Relaxed structures: Rb3KNa2Bi2

In Rb3KNa2Bi2, one Bi atom in 8 (site 1 of 2) was replaced by Se, Sn or Te. All runs used one cell of 32 atoms, in which the atoms and the lattice relaxed.

Rb3KNa2Bi2 (P3m1), relaxed in r2SCAN:
{"group": "P3m1", "cell": {"a": 5.803, "c": 11.698}, "sites": [["Bi", "1a", 0, 0, 0.3278], ["Bi", "1b", "1/3", "2/3", 0.8361], ["K", "1b", "1/3", "2/3", 0.1694], ["Na", "1c", "2/3", "1/3", 0.323], ["Na", "1c", "2/3", "1/3", 0.8372], ["Rb", "1a", 0, 0, 0.6702], ["Rb", "1a", 0, 0, 0.9986], ["Rb", "1b", "1/3", "2/3", 0.4946]]}

Rb3KNa2Bi2 (P3m1), relaxed in PBEsol:
{"group": "P3m1", "cell": {"a": 5.761, "c": 11.582}, "sites": [["Bi", "1a", 0, 0, 0.3284], ["Bi", "1c", "2/3", "1/3", 0.836], ["K", "1c", "2/3", "1/3", 0.1685], ["Na", "1b", "1/3", "2/3", 0.3232], ["Na", "1b", "1/3", "2/3", 0.8369], ["Rb", "1a", 0, 0, 0.6697], ["Rb", "1a", 0, 0, 0.9993], ["Rb", "1c", "2/3", "1/3", 0.4949]]}

Se substituting for Bi (site 1 of 2) in Rb3KNa2Bi2 (P3m1), 1 in 8, spin-polarized, relaxed in r2SCAN:
{"group": "P3m1", "cell": {"a": 11.563, "c": 11.701}, "sites": [["Bi", "1c", "2/3", "1/3", 0.166], ["Bi", "3d", 0.0002, 0.5001, 0.6724], ["Bi", "3d", 0.1656, 0.3312, 0.1622], ["K", "1c", "2/3", "1/3", 0.8316], ["K", "3d", 0.1727, 0.3453, 0.8351], ["Na", "1b", "1/3", "2/3", 0.1601], ["Na", "1b", "1/3", "2/3", 0.6658], ["Na", "3d", 0.3327, 0.1664, 0.6805], ["Na", "3d", 0.3336, 0.1668, 0.163], ["Rb", "1a", 0, 0, 0.3216], ["Rb", "1a", 0, 0, 0.9876], ["Rb", "1c", "2/3", "1/3", 0.503], ["Rb", "3d", 0.0025, 0.5013, 0.3308], ["Rb", "3d", 0.1605, 0.321, 0.507], ["Rb", "3d", 0.5023, 0.0046, 0.0042], ["Se", "1a", 0, 0, 0.6708]]}

Se substituting for Bi (site 1 of 2) in Rb3KNa2Bi2 (P3m1), 1 in 8, spin-polarized, relaxed in PBEsol:
{"group": "P3m1", "cell": {"a": 11.476, "c": 11.558}, "sites": [["Bi", "1c", "2/3", "1/3", 0.1663], ["Bi", "3d", 0.0002, 0.5001, 0.6717], ["Bi", "3d", 0.1656, 0.3313, 0.1625], ["K", "1c", "2/3", "1/3", 0.8315], ["K", "3d", 0.173, 0.346, 0.8354], ["Na", "1b", "1/3", "2/3", 0.1601], ["Na", "1b", "1/3", "2/3", 0.6654], ["Na", "3d", 0.3309, 0.1654, 0.6807], ["Na", "3d", 0.3336, 0.1668, 0.1632], ["Rb", "1a", 0, 0, 0.3217], ["Rb", "1a", 0, 0, 0.9876], ["Rb", "1c", "2/3", "1/3", 0.5037], ["Rb", "3d", 0.0024, 0.5012, 0.3308], ["Rb", "3d", 0.1609, 0.3219, 0.5071], ["Rb", "3d", 0.5024, 0.0048, 0.004], ["Se", "1a", 0, 0, 0.6698]]}

Sn substituting for Bi (site 1 of 2) in Rb3KNa2Bi2 (P3m1), 1 in 8, spin-polarized, relaxed in r2SCAN:
{"group": "P3m1", "cell": {"a": 11.658, "c": 11.633}, "sites": [["Bi", "1c", "2/3", "1/3", 0.1637], ["Bi", "3d", 0.0003, 0.5002, 0.6719], ["Bi", "3d", 0.1662, 0.3324, 0.1638], ["K", "1c", "2/3", "1/3", 0.8304], ["K", "3d", 0.1688, 0.3376, 0.8295], ["Na", "1b", "1/3", "2/3", 0.1629], ["Na", "1b", "1/3", "2/3", 0.6759], ["Na", "3d", 0.3332, 0.1666, 0.1626], ["Na", "3d", 0.3337, 0.1669, 0.6773], ["Rb", "1a", 0, 0, 0.3313], ["Rb", "1a", 0, 0, 0.9983], ["Rb", "1c", "2/3", "1/3", 0.5057], ["Rb", "3d", 0.168, 0.336, 0.5065], ["Rb", "3d", 0.5004, 0.0008, 0.0012], ["Rb", "3d", 0.5004, 0.0008, 0.3305], ["Sn", "1a", 0, 0, 0.6745]]}

Sn substituting for Bi (site 1 of 2) in Rb3KNa2Bi2 (P3m1), 1 in 8, spin-polarized, relaxed in PBEsol:
{"group": "P3m1", "cell": {"a": 11.516, "c": 11.66}, "sites": [["Bi", "1c", "2/3", "1/3", 0.164], ["Bi", "3d", 0.0003, 0.5002, 0.672], ["Bi", "3d", 0.1672, 0.3343, 0.164], ["K", "1c", "2/3", "1/3", 0.8331], ["K", "3d", 0.1678, 0.3356, 0.8352], ["Na", "1b", "1/3", "2/3", 0.1631], ["Na", "1b", "1/3", "2/3", 0.6765], ["Na", "3d", 0.3331, 0.1666, 0.1629], ["Na", "3d", 0.3367, 0.1684, 0.6773], ["Rb", "1a", 0, 0, 0.0033], ["Rb", "1a", 0, 0, 0.3267], ["Rb", "1c", "2/3", "1/3", 0.5041], ["Rb", "3d", 0.1674, 0.3349, 0.5018], ["Rb", "3d", 0.5003, 0.0007, 0.0023], ["Rb", "3d", 0.5003, 0.0007, 0.3284], ["Sn", "1a", 0, 0, 0.6702]]}

Te substituting for Bi (site 1 of 2) in Rb3KNa2Bi2 (P3m1), 1 in 8, spin-polarized, relaxed in r2SCAN:
{"group": "P3m1", "cell": {"a": 11.63, "c": 11.753}, "sites": [["Bi", "1c", "2/3", "1/3", 0.1643], ["Bi", "3d", 0.0004, 0.5002, 0.6722], ["Bi", "3d", 0.166, 0.3319, 0.1632], ["K", "1c", "2/3", "1/3", 0.8352], ["K", "3d", 0.1703, 0.3406, 0.8341], ["Na", "1b", "1/3", "2/3", 0.1625], ["Na", "1b", "1/3", "2/3", 0.674], ["Na", "3d", 0.334, 0.167, 0.1629], ["Na", "3d", 0.3436, 0.1718, 0.6777], ["Rb", "1a", 0, 0, 0.3265], ["Rb", "1a", 0, 0, 0.9996], ["Rb", "1c", "2/3", "1/3", 0.5014], ["Rb", "3d", 0.1672, 0.3343, 0.5036], ["Rb", "3d", 0.5003, 0.0007, 0.3283], ["Rb", "3d", 0.501, 0.0019, 0.0033], ["Te", "1a", 0, 0, 0.6725]]}

Te substituting for Bi (site 1 of 2) in Rb3KNa2Bi2 (P3m1), 1 in 8, spin-polarized, relaxed in PBEsol:
{"group": "P3m1", "cell": {"a": 11.54, "c": 11.608}, "sites": [["Bi", "1c", "2/3", "1/3", 0.1644], ["Bi", "3d", 0.0005, 0.5003, 0.6717], ["Bi", "3d", 0.1659, 0.3319, 0.1634], ["K", "1c", "2/3", "1/3", 0.8349], ["K", "3d", 0.1705, 0.3409, 0.8345], ["Na", "1b", "1/3", "2/3", 0.1625], ["Na", "1b", "1/3", "2/3", 0.6741], ["Na", "3d", 0.3339, 0.1669, 0.1629], ["Na", "3d", 0.342, 0.171, 0.6779], ["Rb", "1a", 0, 0, 0.3264], ["Rb", "1a", 0, 0, 0.9992], ["Rb", "1c", "2/3", "1/3", 0.5024], ["Rb", "3d", 0.1673, 0.3347, 0.5041], ["Rb", "3d", 0.5004, 0.0007, 0.3282], ["Rb", "3d", 0.5011, 0.0021, 0.0031], ["Te", "1a", 0, 0, 0.6717]]}
